Relaxed structures: TiPt6Pd

Biaxial strain was applied to TiPt6Pd in the (001) plane. Positive strain is tensile. The atoms and the rest of the lattice relaxed, so that the only stress is the imposed one.

TiPt6Pd (P4/mmm), relaxed in PBEsol:
{"group": "P4/mmm", "cell": {"a": 5.517, "c": 3.894}, "sites": [["Pd", "1c", 0.5, 0.5, 0], ["Pt", "2f", 0, 0.5, 0], ["Pt", "4k", 0.246, 0.246, 0.5], ["Ti", "1a", 0, 0, 0]]}

TiPt6Pd (P4/mmm), relaxed in HSE06:
{"group": "P4/mmm", "cell": {"a": 5.533, "c": 3.907}, "sites": [["Pd", "1c", 0.5, 0.5, 0], ["Pt", "2f", 0, 0.5, 0], ["Pt", "4k", 0.245, 0.245, 0.5], ["Ti", "1a", 0, 0, 0]]}

TiPt6Pd (P4/mmm), -2% biaxial strain in the (001) plane, relaxed in r2SCAN:
{"group": "P4/mmm", "cell": {"a": 5.446, "c": 4.003}, "sites": [["Pd", "1c", 0.5, 0.5, 0], ["Pt", "2f", 0, 0.5, 0], ["Pt", "4k", 0.2466, 0.2466, 0.5], ["Ti", "1a", 0, 0, 0]]}

TiPt6Pd (P4/mmm), -2% biaxial strain in the (001) plane, relaxed in PBEsol:
{"group": "P4/mmm", "cell": {"a": 5.407, "c": 3.985}, "sites": [["Pd", "1c", 0.5, 0.5, 0], ["Pt", "2f", 0, 0.5, 0], ["Pt", "4k", 0.2469, 0.2469, 0.5], ["Ti", "1a", 0, 0, 0]]}

TiPt6Pd (P4/mmm), -2% biaxial strain in the (001) plane, relaxed in HSE06:
{"group": "P4/mmm", "cell": {"a": 5.423, "c": 4.002}, "sites": [["Pd", "1c", 0.5, 0.5, 0], ["Pt", "2f", 0, 0.5, 0], ["Pt", "4k", 0.2462, 0.2462, 0.5], ["Ti", "1a", 0, 0, 0]]}

TiPt6Pd (P4/mmm), -1% biaxial strain in the (001) plane, relaxed in r2SCAN:
{"group": "P4/mmm", "cell": {"a": 5.502, "c": 3.956}, "sites": [["Pd", "1c", 0.5, 0.5, 0], ["Pt", "2f", 0, 0.5, 0], ["Pt", "4k", 0.2461, 0.2461, 0.5], ["Ti", "1a", 0, 0, 0]]}

TiPt6Pd (P4/mmm), -1% biaxial strain in the (001) plane, relaxed in PBEsol:
{"group": "P4/mmm", "cell": {"a": 5.462, "c": 3.94}, "sites": [["Pd", "1c", 0.5, 0.5, 0], ["Pt", "2f", 0, 0.5, 0], ["Pt", "4k", 0.2465, 0.2465, 0.5], ["Ti", "1a", 0, 0, 0]]}

TiPt6Pd (P4/mmm), -1% biaxial strain in the (001) plane, relaxed in HSE06:
{"group": "P4/mmm", "cell": {"a": 5.478, "c": 3.955}, "sites": [["Pd", "1c", 0.5, 0.5, 0], ["Pt", "2f", 0, 0.5, 0], ["Pt", "4k", 0.2456, 0.2456, 0.5], ["Ti", "1a", 0, 0, 0]]}

TiPt6Pd (P4/mmm), +1% biaxial strain in the (001) plane, relaxed in r2SCAN:
{"group": "P4/mmm", "cell": {"a": 5.613, "c": 3.861}, "sites": [["Pd", "1c", 0.5, 0.5, 0], ["Pt", "2f", 0, 0.5, 0], ["Pt", "4k", 0.245, 0.245, 0.5], ["Ti", "1a", 0, 0, 0]]}

TiPt6Pd (P4/mmm), +1% biaxial strain in the (001) plane, relaxed in PBEsol:
{"group": "P4/mmm", "cell": {"a": 5.572, "c": 3.847}, "sites": [["Pd", "1c", 0.5, 0.5, 0], ["Pt", "2f", 0, 0.5, 0], ["Pt", "4k", 0.2455, 0.2455, 0.5], ["Ti", "1a", 0, 0, 0]]}

TiPt6Pd (P4/mmm), +1% biaxial strain in the (001) plane, relaxed in HSE06:
{"group": "P4/mmm", "cell": {"a": 5.589, "c": 3.856}, "sites": [["Pd", "1c", 0.5, 0.5, 0], ["Pt", "2f", 0, 0.5, 0], ["Pt", "4k", 0.2445, 0.2445, 0.5], ["Ti", "1a", 0, 0, 0]]}

TiPt6Pd (P4/mmm), +2% biaxial strain in the (001) plane, relaxed in r2SCAN:
{"group": "P4/mmm", "cell": {"a": 5.668, "c": 3.814}, "sites": [["Pd", "1c", 0.5, 0.5, 0], ["Pt", "2f", 0, 0.5, 0], ["Pt", "4k", 0.2444, 0.2444, 0.5], ["Ti", "1a", 0, 0, 0]]}

TiPt6Pd (P4/mmm), +2% biaxial strain in the (001) plane, relaxed in PBEsol:
{"group": "P4/mmm", "cell": {"a": 5.628, "c": 3.801}, "sites": [["Pd", "1c", 0.5, 0.5, 0], ["Pt", "2f", 0, 0.5, 0], ["Pt", "4k", 0.245, 0.245, 0.5], ["Ti", "1a", 0, 0, 0]]}

TiPt6Pd (P4/mmm), +2% biaxial strain in the (001) plane, relaxed in HSE06:
{"group": "P4/mmm", "cell": {"a": 5.644, "c": 3.805}, "sites": [["Pd", "1c", 0.5, 0.5, 0], ["Pt", "2f", 0, 0.5, 0], ["Pt", "4k", 0.244, 0.244, 0.5], ["Ti", "1a", 0, 0, 0]]}

TiPt6Pd (P4/mmm), +2% biaxial strain in the (001) plane, other dimensions held, relaxed in r2SCAN:
{"group": "P4/mmm", "cell": {"a": 5.668, "c": 3.909}, "sites": [["Pd", "1c", 0.5, 0.5, 0], ["Pt", "2f", 0, 0.5, 0], ["Pt", "4k", 0.2445, 0.2445, 0.5], ["Ti", "1a", 0, 0, 0]]}

TiPt6Pd (P4/mmm), +2% biaxial strain in the (001) plane, other dimensions held, relaxed in PBEsol:
{"group": "P4/mmm", "cell": {"a": 5.628, "c": 3.894}, "sites": [["Pd", "1c", 0.5, 0.5, 0], ["Pt", "2f", 0, 0.5, 0], ["Pt", "4k", 0.2452, 0.2452, 0.5], ["Ti", "1a", 0, 0, 0]]}

TiPt6Pd (P4/mmm), +2% biaxial strain in the (001) plane, other dimensions held, relaxed in HSE06:
{"group": "P4/mmm", "cell": {"a": 5.644, "c": 3.907}, "sites": [["Pd", "1c", 0.5, 0.5, 0], ["Pt", "2f", 0, 0.5, 0], ["Pt", "4k", 0.2439, 0.2439, 0.5], ["Ti", "1a", 0, 0, 0]]}
